Relaxed structures: TaW2S4Se2

Shear strain was applied to TaW2S4Se2 between [100] and [010]. The strain is the decrease of the right angle between them, in hundredths of a radian. Indices refer to the conventional cell of the ordered crystal (Cm). Only the atoms relaxed in the strained cells.

TaW2S4Se2 (Cm), +2.25% shear strain between [100] and [010], relaxed in rev-vdW-DF2 (VASP):
9
Lattice="-0.0368 -3.2715 0 6.2985 1.7064 0.0005 1.273 1.6499 8.4076" pbc="T T T"
W 0.07 0 0.05
S 1.881 -0.013 1.646
S 5.071 -1.546 2.094
W 0.449 -1.633 2.754
S 2.243 -1.644 4.393
Se 5.296 0.094 4.861
Ta 0.882 0.007 5.573
S 2.673 0 7.274
Se 5.787 1.737 7.771
